Relaxed structures from a DFT study of interstitial Fe in Si3N4 (P31c)

They can include metastable forms and reference structures, such as a clean host or a free molecule. Learned potentials proposed many of the starting structures, and made any amorphous part.

A periodic cell (FeN48Si36, charge +2, atomic moments summing to 3.8 μB), relaxed in r2SCAN:
85
Lattice="3.8763 -6.7139 5.6197 -7.7525 0 5.6197 -3.8763 -6.7139 -5.6197" pbc="T T T"
N -3.878 -6.71 -3.977
N -2.607 -8.863 -2.578
N -6.325 -6.704 -2.588
N -2.619 -4.616 -2.599
N -1.71 -11.133 -1.274
N -5.021 -9.351 -1.276
N -8.781 -6.39 -1.273
N -1.029 -6.395 -1.283
N -5.556 -4.402 -1.286
N -1.169 -2.615 -1.283
Si -3.561 -8.417 -1.165
N -3.872 -6.723 -1.169
Si -5.498 -6.132 -1.176
Si -2.571 -5.587 -1.165
Si -1.377 -10.004 -0.012
Si -6.192 -9.619 -0.031
Si -7.957 -7.266 -0.028
Si -0.222 -7.233 -0.003
Si -5.229 -3.278 0
Si -2.308 -2.892 0.001
N -2.632 -8.832 0.216
N -6.327 -6.728 0.214
N -2.67 -4.583 0.219
N -1.13 -10.767 1.527
N -1.012 -7.069 1.531
N -5.044 -4.107 1.533
N -1.674 -2.321 1.53
Si 0.316 -11.722 1.644
N -5.703 -9.03 1.588
Si -10.348 -7.849 1.631
Si -2.562 -7.846 1.644
Si -5.513 -7.267 1.634
N -8.721 -7.144 1.588
N -3.883 -6.724 1.645
Si -3.569 -5.013 1.639
Si -1.635 -0.59 1.641
N -3.852 -11.208 2.47
N -0.019 -4.497 2.469
N -7.756 -4.447 2.468
Si -4.085 -12.895 2.803
Si -2.287 -10.532 2.809
Si -5.17 -10.183 2.814
Si -0.225 -6.188 2.812
Si -7.987 -6.099 2.813
Si 1.527 -3.869 2.824
Si -6.179 -3.803 2.801
Si -1.366 -3.452 2.8
Si -9.122 -3.429 2.81
Fe -7.756 -8.946 2.877
N -6.533 -11.263 3.044
N -2.69 -8.856 3.021
N 1.426 -6.681 3.023
N -2.639 -4.606 3.027
N -6.546 -2.125 3.028
N -6.372 -6.738 3.052
N -5.029 -9.343 4.335
N -1.033 -6.419 4.338
N -5.586 -4.409 4.343
Si -2.561 -5.606 4.442
Si -7.452 -1.7 4.443
Si -6.445 -12.309 4.458
Si -3.557 -8.415 4.455
N -3.884 -6.719 4.451
Si 2.239 -6.153 4.46
Si -5.504 -6.139 4.461
N -7.753 -8.947 5.121
N -0.004 -8.956 5.32
N -3.878 -2.238 5.268
Si -6.158 -9.621 5.612
Si -0.225 -7.27 5.622
Si -5.236 -3.257 5.585
N -6.545 -11.293 5.837
N -2.636 -8.832 5.838
N -6.334 -6.731 5.841
N 1.419 -6.74 5.844
N -2.668 -4.586 5.829
N -6.515 -2.114 5.832
N -5.618 -9.024 7.147
N -1.039 -7.009 7.152
Si -3.538 -5.033 7.248
N -4.96 -3.967 7.209
Si -2.559 -7.837 7.256
Si -5.517 -7.295 7.265
N -3.886 -6.713 7.263
N -3.879 -6.712 10.072

A periodic cell (FeN48Si36, charge +4), relaxed in r2SCAN:
85
Lattice="3.8763 -6.7139 5.6197 -7.7525 0 5.6197 -3.8763 -6.7139 -5.6197" pbc="T T T"
N -3.885 -6.714 -3.982
N -2.608 -8.87 -2.594
N -6.329 -6.723 -2.591
N -2.602 -4.646 -2.61
N -1.692 -11.132 -1.262
N -5.023 -9.341 -1.298
N -8.785 -6.413 -1.293
N -1.029 -6.411 -1.262
N -5.554 -4.405 -1.295
N -1.169 -2.626 -1.299
Si -3.543 -8.407 -1.158
N -3.869 -6.722 -1.173
Si -5.489 -6.125 -1.196
Si -2.556 -5.592 -1.16
Si -1.352 -9.996 -0.006
Si -6.105 -9.681 -0.026
Si -0.214 -7.273 -0.006
Si -7.949 -7.188 -0.024
Si -5.222 -3.288 -0.009
Si -2.301 -2.897 -0.014
N -2.635 -8.843 0.219
N -6.317 -6.72 0.204
N -2.66 -4.583 0.214
N -1.132 -10.783 1.529
N -1.005 -7.067 1.529
N -5.043 -4.127 1.521
N -1.661 -2.324 1.517
Si 0.315 -11.72 1.641
N -5.7 -9.035 1.592
Si -10.394 -7.874 1.619
Si -2.539 -7.854 1.643
N -8.717 -7.184 1.598
Si -5.48 -7.23 1.618
N -3.858 -6.725 1.641
Si -3.556 -5.008 1.626
Si -1.645 -0.596 1.628
Fe -7.738 -8.958 2.127
N -3.853 -11.209 2.468
N -7.755 -4.475 2.468
N -0.005 -4.499 2.464
Si -4.08 -12.9 2.779
Si -2.278 -10.536 2.801
Si -0.215 -6.199 2.801
Si -6.178 -3.818 2.779
Si -1.361 -3.46 2.776
Si -9.122 -3.441 2.798
Si -5.152 -10.184 2.863
Si -7.995 -6.113 2.861
Si 1.527 -3.877 2.867
N -6.518 -11.267 3.022
N -2.701 -8.866 3.015
N -6.374 -6.759 3.019
N 1.44 -6.669 3.013
N -2.64 -4.6 3.024
N -6.528 -2.141 3.027
N -1.023 -6.427 4.323
N -5.56 -4.422 4.326
N -5.021 -9.348 4.356
N -3.876 -6.73 4.444
Si -2.547 -5.626 4.42
Si -7.464 -1.711 4.42
Si -6.459 -12.309 4.459
Si -3.55 -8.432 4.461
Si -5.5 -6.172 4.457
Si 2.237 -6.151 4.46
N -7.748 -8.963 5.185
N 0.002 -8.961 5.319
Si -6.175 -9.621 5.614
Si -0.224 -7.274 5.609
Si -5.308 -3.305 5.591
N -3.866 -2.248 5.623
N -6.531 -11.309 5.838
N -2.625 -8.845 5.836
N -6.328 -6.734 5.838
N 1.416 -6.743 5.837
N -2.645 -4.612 5.819
N -6.534 -2.132 5.819
N -5.602 -9.037 7.146
N -1.042 -7.009 7.139
Si -2.549 -7.856 7.249
Si -3.499 -5.075 7.238
N -4.934 -3.945 7.225
Si -5.518 -7.314 7.262
N -3.882 -6.732 7.257
N -3.879 -6.722 10.065

A periodic cell (FeN48Si36, charge +4, atomic moments summing to 3.9 μB), relaxed in r2SCAN:
85
Lattice="3.8763 -6.7139 5.6197 -7.7525 0 5.6197 -3.8763 -6.7139 -5.6197" pbc="T T T"
N -3.864 -6.72 -3.994
N -2.546 -8.865 -2.586
N -6.315 -6.702 -2.613
N -2.603 -4.629 -2.621
N -1.678 -11.121 -1.308
N -5.004 -9.353 -1.303
N -8.775 -6.382 -1.298
N -1.029 -6.423 -1.313
N -5.548 -4.401 -1.304
N -1.165 -2.616 -1.306
Si -3.549 -8.431 -1.175
N -3.867 -6.727 -1.188
Si -5.505 -6.123 -1.199
Si -2.558 -5.584 -1.181
Si -6.191 -9.622 -0.068
Si -7.948 -7.279 -0.07
Si -1.383 -10.016 -0.017
Si -0.221 -7.226 -0.014
Si -5.22 -3.277 -0.022
Si -2.303 -2.893 -0.023
N -2.626 -8.836 0.205
N -6.323 -6.734 0.188
N -2.657 -4.589 0.201
N -1.124 -10.769 1.512
N -1.005 -7.071 1.512
N -5.043 -4.114 1.508
N -1.662 -2.322 1.506
Si 0.322 -11.714 1.63
N -5.732 -9.03 1.574
Si -10.328 -7.865 1.598
Si -2.544 -7.855 1.634
Si -5.514 -7.274 1.601
N -8.692 -7.176 1.577
N -3.878 -6.727 1.632
Si -3.564 -4.998 1.619
Si -1.641 -0.599 1.619
N -3.849 -11.207 2.444
N -0.021 -4.493 2.442
N -7.747 -4.447 2.439
Si -4.076 -12.895 2.776
Si -2.283 -10.538 2.795
Si -5.153 -10.178 2.792
Si -0.223 -6.184 2.794
Si -7.994 -6.084 2.789
Si 1.524 -3.889 2.791
Si -6.17 -3.801 2.775
Si -1.371 -3.454 2.775
Si -9.114 -3.43 2.792
N -6.544 -11.228 3.033
Fe -7.778 -8.909 2.97
N -2.69 -8.86 3.004
N -6.396 -6.79 3.032
N 1.434 -6.666 2.999
N -2.638 -4.612 3.008
N -6.539 -2.125 3.009
N -5.037 -9.328 4.308
N -1.026 -6.422 4.316
N -5.588 -4.421 4.317
Si -6.426 -12.298 4.442
Si -3.548 -8.429 4.44
N -3.884 -6.72 4.434
Si -5.519 -6.142 4.444
Si 2.238 -6.146 4.439
Si -2.541 -5.602 4.423
Si -7.448 -1.717 4.421
N -7.751 -8.954 5.09
N -3.872 -2.244 5.222
N 0.004 -8.956 5.298
Si -6.14 -9.628 5.599
Si -0.218 -7.271 5.598
Si -5.225 -3.26 5.551
N -6.539 -11.294 5.823
N -2.633 -8.834 5.822
N -6.331 -6.738 5.824
N 1.428 -6.733 5.821
N -2.66 -4.587 5.808
N -6.509 -2.122 5.807
N -5.617 -9.026 7.13
N -1.032 -7.003 7.127
Si -2.535 -7.844 7.24
N -3.878 -6.71 7.247
Si -3.529 -5.017 7.224
N -4.945 -3.952 7.194
Si -5.522 -7.303 7.251
N -3.869 -6.71 10.05

A periodic cell (FeN48Si36, atomic moments summing to 2.1 μB), relaxed in r2SCAN:
85
Lattice="3.8763 -6.7139 5.6197 -7.7525 0 5.6197 -3.8763 -6.7139 -5.6197" pbc="T T T"
N -3.893 -6.709 -3.971
N -2.723 -8.856 -2.585
N -6.328 -6.692 -2.584
N -2.637 -4.603 -2.585
N -1.7 -11.11 -1.268
N -5.05 -9.35 -1.253
N -1.027 -6.401 -1.257
N -5.551 -4.385 -1.278
N -1.175 -2.621 -1.272
Si -3.591 -8.417 -1.152
N -3.876 -6.713 -1.162
N -8.765 -6.42 -1.238
Si -5.496 -6.116 -1.178
Si -2.563 -5.592 -1.159
Si -1.359 -9.984 0.006
Si -6.194 -9.661 0.024
Si -7.932 -7.275 0.031
Si -0.22 -7.266 0.011
Si -5.23 -3.266 0.009
Si -2.312 -2.893 0.011
N -2.639 -8.827 0.222
N -6.311 -6.699 0.209
N -2.675 -4.579 0.222
N -1.16 -10.798 1.538
N -1.026 -7.032 1.54
N -5.042 -4.089 1.541
N -1.699 -2.317 1.544
N -5.522 -9.036 1.552
Si -10.344 -7.85 1.649
Si -2.564 -7.836 1.648
Si -5.512 -7.28 1.627
N -8.788 -7.061 1.574
N -3.875 -6.711 1.646
Si -3.57 -5.011 1.644
Si -1.641 -0.581 1.647
Si 0.305 -11.727 1.652
Fe -7.614 -8.989 1.916
N -3.867 -11.199 2.52
N -7.767 -4.473 2.497
N -0.018 -4.488 2.507
Si -4.1 -12.885 2.835
Si -2.301 -10.53 2.817
Si -5.22 -10.175 2.841
Si -7.984 -6.152 2.835
Si -0.22 -6.177 2.816
Si -6.193 -3.817 2.81
Si 1.542 -3.823 2.83
Si -9.119 -3.437 2.816
Si -1.364 -3.444 2.825
N -2.672 -8.847 3.034
N -6.339 -6.696 3.027
N 1.427 -6.69 3.03
N -2.639 -4.611 3.029
N -6.562 -2.13 3.029
N -6.476 -11.36 3.058
N -1.028 -6.433 4.339
N -5.588 -4.403 4.347
N -5.033 -9.346 4.363
N -3.887 -6.726 4.447
Si -2.558 -5.623 4.435
Si -6.424 -12.335 4.483
Si -3.567 -8.421 4.459
Si -5.509 -6.137 4.455
Si 2.241 -6.132 4.457
Si -7.461 -1.7 4.45
N -7.753 -8.955 5.301
N -0.002 -8.95 5.323
N -3.88 -2.251 5.265
Si -6.182 -9.612 5.632
Si -0.224 -7.264 5.632
Si -5.261 -3.258 5.609
N -2.632 -8.819 5.845
N -6.331 -6.731 5.843
N 1.418 -6.733 5.842
N -2.643 -4.631 5.82
N -6.539 -2.115 5.837
N -6.542 -11.301 5.854
N -5.572 -9.022 7.16
N -1.024 -7.024 7.17
N -5.045 -4.056 7.171
Si -2.568 -7.818 7.268
Si -5.496 -7.283 7.266
N -3.877 -6.687 7.269
Si -3.537 -4.958 7.267
N -3.885 -6.716 10.088

A periodic cell (FeN48Si36, atomic moments summing to 3.5 μB), relaxed in r2SCAN:
85
Lattice="3.8763 -6.7139 5.6197 -7.7525 0 5.6197 -3.8763 -6.7139 -5.6197" pbc="T T T"
N -3.897 -6.709 -3.979
N -2.727 -8.839 -2.605
N -6.34 -6.69 -2.594
N -2.64 -4.607 -2.592
N -1.699 -11.12 -1.253
N -5.048 -9.331 -1.281
N -8.781 -6.419 -1.28
N -1.028 -6.399 -1.253
N -5.572 -4.395 -1.278
N -1.166 -2.629 -1.279
Si -3.581 -8.406 -1.161
N -3.886 -6.707 -1.162
Si -5.511 -6.123 -1.178
Si -2.564 -5.591 -1.164
Si -1.36 -9.988 0.018
Si -6.166 -9.628 -0.002
Si -0.219 -7.261 0.019
Si -7.966 -7.24 -0.002
Si -5.226 -3.275 -0.001
Si -2.309 -2.891 -0.002
N -2.637 -8.821 0.217
N -6.329 -6.719 0.212
N -2.672 -4.575 0.216
N -1.176 -10.814 1.544
N -5.529 -9.022 1.514
N -8.813 -6.989 1.513
N -1.028 -7.005 1.543
N -5.034 -4.091 1.533
N -1.695 -2.316 1.531
Si 0.3 -11.726 1.645
Si -10.345 -7.835 1.626
Si -2.554 -7.83 1.645
Si -5.49 -7.272 1.626
N -3.864 -6.705 1.641
Si -3.559 -5.005 1.642
Si -1.644 -0.582 1.642
Fe -7.754 -8.954 2.344
N -3.893 -11.18 2.511
N -7.759 -4.497 2.51
N 0.018 -4.471 2.512
Si -4.108 -12.87 2.804
Si -2.319 -10.532 2.815
Si -5.257 -10.147 2.834
Si -7.972 -6.194 2.834
Si -0.21 -6.158 2.814
Si -6.188 -3.837 2.804
Si 1.596 -3.806 2.835
Si -9.107 -3.458 2.814
Si -1.339 -3.442 2.804
N -6.493 -11.37 3.013
N -2.671 -8.843 3.029
N -6.296 -6.655 3.014
N 1.428 -6.699 3.028
N -2.624 -4.599 3.025
N -6.546 -2.147 3.027
N -1.02 -6.409 4.342
N -5.559 -4.397 4.338
N -5.031 -9.342 4.366
Si -2.549 -5.6 4.441
Si -7.452 -1.713 4.443
Si -6.442 -12.327 4.457
Si -3.562 -8.419 4.456
N -3.867 -6.716 4.458
Si -5.491 -6.131 4.457
Si 2.241 -6.14 4.456
N -0.002 -8.954 5.305
N -7.755 -8.953 5.39
N -3.88 -2.24 5.399
Si -6.181 -9.613 5.638
Si -0.223 -7.269 5.618
Si -5.257 -3.282 5.618
N -6.554 -11.302 5.836
N -2.627 -8.833 5.837
N -6.322 -6.739 5.836
N 1.416 -6.741 5.837
N -2.655 -4.594 5.832
N -6.528 -2.124 5.832
N -5.052 -4.143 7.13
N -5.554 -9.041 7.162
N -1.028 -7.026 7.151
Si -3.554 -5.045 7.245
Si -2.556 -7.849 7.262
Si -5.506 -7.307 7.264
N -3.876 -6.737 7.261
N -3.884 -6.728 10.077

A periodic cell (FeN48Si36, charge -2), relaxed in r2SCAN:
85
Lattice="3.8763 -6.7139 5.6197 -7.7525 0 5.6197 -3.8763 -6.7139 -5.6197" pbc="T T T"
N -4.034 -6.753 -3.937
N -2.71 -8.792 -2.622
N -6.369 -6.692 -2.607
N -2.734 -4.504 -2.494
N -8.765 -6.524 -1.433
N -1.715 -11.091 -1.266
N -5.038 -9.343 -1.257
N -5.614 -4.418 -1.267
Si -3.565 -8.405 -1.191
N -3.885 -6.707 -1.155
N -1.023 -6.386 -1.184
Si -5.527 -6.16 -1.185
Si -2.572 -5.592 -1.15
N -1.179 -2.629 -1.241
Si -1.361 -9.986 0.026
Si -6.209 -9.596 0.011
Si -8.008 -7.262 0.018
Si -5.262 -3.3 0.009
Si -2.343 -2.918 0.008
Si -0.227 -7.256 0.056
N -2.64 -8.818 0.224
N -6.298 -6.788 0.192
N -2.693 -4.598 0.254
Fe -9.119 -5.757 1.17
N -1.158 -10.813 1.546
N -5.595 -9.044 1.561
Si -10.228 -7.623 1.577
N -1.034 -7.026 1.577
N -5.062 -4.102 1.554
N -1.785 -2.344 1.551
Si -1.715 -0.616 1.642
Si 0.319 -11.821 1.686
Si -2.575 -7.839 1.655
Si -5.54 -7.307 1.655
N -3.89 -6.727 1.674
Si -3.586 -5.026 1.671
N -8.398 -7.555 1.768
N -3.893 -11.177 2.475
N -7.797 -4.509 2.538
N -0.007 -4.457 2.503
Si -4.11 -12.876 2.739
Si -2.315 -10.547 2.806
Si -5.268 -10.182 2.839
Si -0.223 -6.14 2.823
Si -6.22 -3.845 2.835
Si 1.563 -3.746 2.808
Si -9.139 -3.448 2.846
Si -1.369 -3.435 2.828
Si -7.963 -6.301 2.895
N -2.672 -8.853 3.042
N 1.411 -6.683 3.044
N -6.581 -2.152 3.033
N -6.51 -11.357 3.106
N -6.267 -6.655 3.075
N -2.645 -4.608 3.054
N -1.039 -6.403 4.337
N -5.046 -9.323 4.355
N -5.593 -4.395 4.377
Si -3.571 -8.417 4.46
N -3.864 -6.713 4.498
Si -5.489 -6.117 4.496
Si 2.24 -6.119 4.469
Si -2.561 -5.584 4.487
Si -7.453 -1.714 4.491
Si -6.357 -12.444 4.603
N -3.881 -2.263 5.227
N -0.037 -8.983 5.286
N -7.765 -8.934 5.338
Si -6.188 -9.565 5.641
Si -0.247 -7.294 5.584
Si -5.235 -3.24 5.643
N 1.373 -6.751 5.82
N -6.54 -11.234 5.871
N -2.658 -8.848 5.851
N -6.325 -6.741 5.87
N -2.662 -4.585 5.878
N -6.525 -2.121 5.862
N -1.048 -7.033 7.096
N -5.562 -9.017 7.181
N -5.03 -4.083 7.175
Si -2.571 -7.846 7.279
Si -5.502 -7.287 7.297
N -3.879 -6.713 7.291
Si -3.556 -5.005 7.326
N -3.908 -6.73 10.095

A periodic cell (FeN48Si36, charge -4), relaxed in r2SCAN:
85
Lattice="3.8763 -6.7139 5.6197 -7.7525 0 5.6197 -3.8763 -6.7139 -5.6197" pbc="T T T"
N -3.913 -6.727 -3.976
N -2.723 -8.877 -2.587
N -6.331 -6.674 -2.552
N -2.702 -4.61 -2.582
N -1.718 -11.143 -1.293
N -5.087 -9.372 -1.292
N -1.084 -6.454 -1.273
N -8.822 -6.437 -1.286
N -1.18 -2.688 -1.298
Si -3.631 -8.419 -1.169
N -3.912 -6.726 -1.154
Si -2.603 -5.594 -1.141
Si -5.493 -5.965 -0.985
Si -1.363 -10.001 -0.041
Si -6.217 -9.619 0.006
Si -8.052 -7.346 -0.012
Si -0.227 -7.284 -0.021
Si -2.363 -2.927 -0.002
N -2.641 -8.861 0.18
N -6.432 -6.867 0.184
N -2.667 -4.605 0.229
Si -5.226 -3.352 0.214
Fe -6.182 -5.05 1.241
N -1.189 -10.819 1.471
N -5.599 -9.031 1.528
N -8.84 -7.136 1.529
N -0.999 -7.096 1.527
N -1.616 -2.323 1.494
Si -10.384 -7.878 1.636
Si -2.558 -7.862 1.62
N -3.82 -6.786 1.645
Si -3.903 -4.921 1.585
Si 0.275 -11.742 1.655
Si -5.478 -7.203 1.662
Si -1.674 -0.598 1.683
N -4.272 -3.075 1.922
N -7.908 -4.631 2.328
N -3.91 -11.203 2.476
N -0.04 -4.502 2.495
Si -5.68 -3.646 2.718
Si -4.084 -12.899 2.809
Si -2.326 -10.538 2.767
Si -5.249 -10.159 2.789
Si -8.032 -6.233 2.798
Si -0.274 -6.187 2.813
Si 1.515 -3.848 2.814
Si -9.087 -3.53 2.777
Si -1.458 -3.495 2.774
N -6.541 -11.324 3.031
N -2.702 -8.868 2.988
N 1.391 -6.706 3.029
N -2.635 -4.725 2.99
N -6.586 -2.117 3.028
N -6.437 -6.877 3.118
N -1.659 -11.021 4.219
N -5.028 -9.38 4.345
Si -6.473 -12.338 4.444
Si -3.552 -8.426 4.436
N -3.931 -6.733 4.447
N -1.046 -6.424 4.354
Si -5.559 -6.129 4.415
Si -2.597 -5.621 4.419
N -5.597 -4.401 4.382
Si -7.486 -1.762 4.425
Si 2.207 -6.17 4.464
N -0.002 -8.957 5.168
N -7.754 -8.978 5.271
N -3.936 -2.307 5.309
Si -6.183 -9.636 5.611
Si -0.253 -7.331 5.611
Si -5.285 -3.316 5.643
N -6.583 -11.32 5.828
N -2.601 -8.733 5.799
N -6.351 -6.734 5.846
N -2.701 -4.607 5.836
N -6.562 -2.151 5.833
N 1.392 -6.743 5.854
N -5.598 -9.051 7.146
N -1.056 -6.968 7.137
N -5.067 -4.105 7.184
Si -2.557 -7.841 7.258
Si -5.534 -7.315 7.262
N -3.91 -6.721 7.279
Si -3.589 -5.032 7.258
N -3.916 -6.746 10.084

A periodic cell (FeN48Si36, charge -4, atomic moments summing to 1.7 μB), relaxed in r2SCAN:
85
Lattice="3.8763 -6.7139 5.6197 -7.7525 0 5.6197 -3.8763 -6.7139 -5.6197" pbc="T T T"
N -3.972 -6.724 -4.005
N -2.652 -8.786 -2.629
N -6.417 -6.641 -2.629
N -2.72 -4.602 -2.609
N -5.06 -9.336 -1.351
N -1.541 -11.041 -1.256
N -8.803 -6.472 -1.292
N -5.614 -4.404 -1.266
N -1.188 -2.693 -1.298
Si -3.57 -8.445 -1.231
N -3.956 -6.727 -1.184
N -1.144 -6.285 -1.169
Si -5.58 -6.142 -1.197
Si -2.67 -5.567 -1.169
Si -6.169 -9.621 -0.047
N -0.032 -8.963 0.011
Si -8.017 -7.28 0.001
Si -0.232 -7.251 -0.047
Si -5.211 -3.294 0.002
Si -2.341 -2.884 -0.025
Si -1.393 -10.01 0.098
N -2.67 -8.838 0.202
N -6.376 -6.725 0.21
N -2.818 -4.534 0.197
N -5.469 -9.026 1.419
N -8.958 -6.92 1.401
N -1.04 -7.008 1.514
N -5.095 -4.119 1.539
N -1.775 -2.277 1.498
Si 0.257 -11.748 1.62
N -1.246 -10.873 1.582
Si -10.408 -7.84 1.588
Si -2.535 -7.823 1.617
Si -5.475 -7.315 1.579
N -3.86 -6.706 1.608
Si -1.728 -0.547 1.607
Si -3.609 -5.004 1.654
N -0.136 -4.482 2.279
N -3.976 -11.115 2.516
N -7.79 -4.652 2.55
Si -0.208 -6.058 2.713
Si -1.334 -3.474 2.727
Si -4.217 -12.785 2.78
Si -2.401 -10.538 2.829
Si -6.262 -3.921 2.818
Si -9.105 -3.551 2.783
N -6.396 -11.637 2.919
Si -5.51 -10.067 2.926
Si -8.056 -6.527 2.901
Si -8.839 -9.795 3.032
N -2.62 -8.825 3.018
N -6.208 -6.718 3.022
N 1.408 -6.698 3.006
N -2.734 -4.543 3.034
N -6.594 -2.206 3.002
Fe -7.13 -8.541 3.584
N -1.025 -6.384 4.28
Si -6.464 -12.4 4.447
Si 2.224 -6.051 4.382
Si -2.544 -5.584 4.392
N -5.573 -4.425 4.358
Si -7.488 -1.758 4.427
N -4.81 -9.477 4.489
Si -3.485 -8.428 4.457
N -3.837 -6.73 4.451
Si -5.468 -6.157 4.476
N -0.018 -8.934 5.262
N -3.888 -2.252 5.307
Si -6.185 -9.652 5.562
Si -0.25 -7.24 5.56
Si -5.242 -3.301 5.649
N -6.602 -11.342 5.807
N -2.562 -8.821 5.837
N 1.376 -6.672 5.782
N -2.623 -4.607 5.788
N -6.547 -2.152 5.8
N -6.312 -6.733 5.852
N -1.035 -7.037 7.119
N -4.913 -4.091 7.146
N -5.541 -9.096 7.155
N -3.891 -6.794 7.214
Si -3.526 -5.106 7.185
Si -2.552 -7.875 7.258
Si -5.528 -7.354 7.267
N -3.929 -6.777 10.059

A periodic cell (FeN48Si36, charge -3, atomic moments summing to 0.6 μB), relaxed in r2SCAN:
85
Lattice="3.8763 -6.7139 5.6197 -7.7525 0 5.6197 -3.8763 -6.7139 -5.6197" pbc="T T T"
N -4.06 -6.765 -3.959
Si -3.48 -5.142 -3.89
N -2.678 -8.782 -2.608
N -6.367 -6.691 -2.622
N -2.815 -4.383 -2.409
N -8.795 -6.653 -1.524
N -1.711 -11.088 -1.261
N -5.023 -9.348 -1.257
N -5.624 -4.427 -1.26
Si -3.549 -8.404 -1.187
N -3.871 -6.706 -1.165
N -1.017 -6.379 -1.173
Si -5.514 -6.167 -1.203
Si -2.567 -5.578 -1.172
N -1.174 -2.61 -1.221
Si -1.347 -9.998 0.048
Si -6.202 -9.594 0.012
Si -7.992 -7.25 -0.026
Si -5.275 -3.309 0.013
Si -2.353 -2.93 0.005
Si -0.226 -7.25 0.06
N -2.636 -8.823 0.235
N -6.265 -6.832 0.159
N -2.69 -4.609 0.269
Fe -9.112 -5.739 1.126
N -1.15 -10.827 1.558
N -5.591 -9.053 1.568
Si -10.216 -7.569 1.614
N -1.034 -7.021 1.581
N -5.076 -4.112 1.558
N -1.805 -2.349 1.553
Si -1.728 -0.62 1.625
Si -2.577 -7.841 1.661
N -8.341 -7.566 1.714
Si -5.558 -7.312 1.653
N -3.897 -6.733 1.68
Si -3.593 -5.032 1.675
N -3.893 -11.187 2.49
N -7.835 -4.5 2.549
N -0.002 -4.446 2.502
Si -4.113 -12.894 2.716
Si -2.306 -10.557 2.806
Si -5.265 -10.188 2.849
Si -0.217 -6.13 2.818
Si -6.248 -3.855 2.837
Si 1.576 -3.735 2.813
Si -1.374 -3.432 2.827
Si -8.014 -6.303 2.877
Si -9.169 -3.43 2.868
N -2.674 -8.857 3.047
N 1.417 -6.67 3.042
N -6.596 -2.16 3.031
N -6.494 -11.366 3.118
N -6.287 -6.635 3.065
N -2.647 -4.608 3.058
N -1.044 -6.405 4.322
N -5.055 -9.312 4.357
N -5.608 -4.391 4.383
Si -3.577 -8.418 4.462
N -3.872 -6.711 4.498
Si -5.502 -6.111 4.488
Si 2.257 -6.115 4.471
Si -2.565 -5.586 4.489
Si -7.443 -1.703 4.507
Si -6.297 -12.474 4.649
N -3.867 -2.278 5.206
N -0.049 -8.992 5.291
N -7.768 -8.925 5.344
Si -6.193 -9.564 5.65
Si -0.252 -7.301 5.563
Si -5.23 -3.227 5.646
N 1.362 -6.757 5.802
N -6.571 -11.212 5.869
N -2.667 -8.851 5.853
N -6.324 -6.735 5.872
N -2.651 -4.589 5.88
N -6.513 -2.105 5.876
N -1.057 -7.028 7.06
N -5.563 -9.004 7.185
N -5.017 -4.079 7.18
Si -2.571 -7.848 7.283
Si -5.497 -7.28 7.296
N -3.874 -6.71 7.29
Si -3.542 -5.003 7.338
N -3.894 -6.722 10.096

A periodic cell (FeN48Si36, charge -1, atomic moments summing to 1.1 μB), relaxed in r2SCAN:
85
Lattice="3.8763 -6.7139 5.6197 -7.7525 0 5.6197 -3.8763 -6.7139 -5.6197" pbc="T T T"
N -4.004 -6.748 -3.93
N -2.725 -8.815 -2.614
N -6.365 -6.697 -2.595
N -2.679 -4.58 -2.548
N -8.771 -6.47 -1.394
N -1.717 -11.1 -1.265
N -5.048 -9.342 -1.259
N -5.603 -4.418 -1.267
N -1.172 -2.643 -1.251
Si -3.577 -8.413 -1.179
N -3.888 -6.713 -1.15
N -1.022 -6.385 -1.191
Si -5.529 -6.158 -1.171
Si -2.574 -5.602 -1.141
Si -1.372 -9.982 0.017
Si -6.209 -9.594 0.013
Si -8.008 -7.257 0.028
Si -5.252 -3.296 0.01
Si -2.334 -2.914 0.008
Si -0.224 -7.258 0.057
N -2.645 -8.818 0.225
N -6.309 -6.778 0.213
N -2.693 -4.594 0.243
Fe -9.13 -5.689 1.127
N -1.176 -10.804 1.546
N -1.764 -2.342 1.549
N -5.593 -9.04 1.558
Si -10.269 -7.702 1.593
N -1.033 -7.03 1.574
N -5.048 -4.098 1.553
Si 0.269 -11.792 1.671
Si -2.571 -7.841 1.659
Si -5.517 -7.307 1.656
N -3.881 -6.722 1.669
Si -3.577 -5.023 1.669
Si -1.703 -0.618 1.652
N -8.492 -7.455 1.799
N -3.894 -11.18 2.475
N -7.761 -4.515 2.549
N -0.011 -4.469 2.504
Si -4.106 -12.875 2.752
Si -2.325 -10.543 2.816
Si -5.26 -10.174 2.83
Si -0.225 -6.151 2.827
Si -6.188 -3.835 2.838
Si 1.555 -3.771 2.812
Si -9.118 -3.459 2.832
Si -1.367 -3.441 2.827
Si -7.909 -6.276 2.932
N -2.675 -8.853 3.044
N 1.41 -6.694 3.046
N -6.568 -2.148 3.037
N -6.522 -11.339 3.076
N -6.249 -6.682 3.085
N -2.641 -4.61 3.052
N -1.033 -6.404 4.346
N -5.045 -9.335 4.358
N -5.577 -4.396 4.379
Si -6.407 -12.399 4.517
Si -3.569 -8.422 4.465
N -3.857 -6.718 4.502
Si -5.474 -6.122 4.505
Si 2.23 -6.126 4.469
Si -2.556 -5.588 4.483
Si -7.455 -1.715 4.478
N -0.027 -8.979 5.287
N -7.772 -8.936 5.332
N -3.889 -2.248 5.264
Si -6.197 -9.566 5.634
Si -0.241 -7.291 5.596
Si -5.234 -3.249 5.646
N -6.585 -11.247 5.839
N 1.385 -6.753 5.833
N -2.653 -8.851 5.854
N -6.324 -6.744 5.872
N -2.674 -4.579 5.867
N -6.523 -2.115 5.853
N -1.043 -7.036 7.113
N -5.565 -9.032 7.176
N -5.039 -4.086 7.175
Si -2.569 -7.846 7.275
Si -5.504 -7.296 7.298
N -3.88 -6.718 7.29
Si -3.568 -5.009 7.302
N -3.911 -6.732 10.088
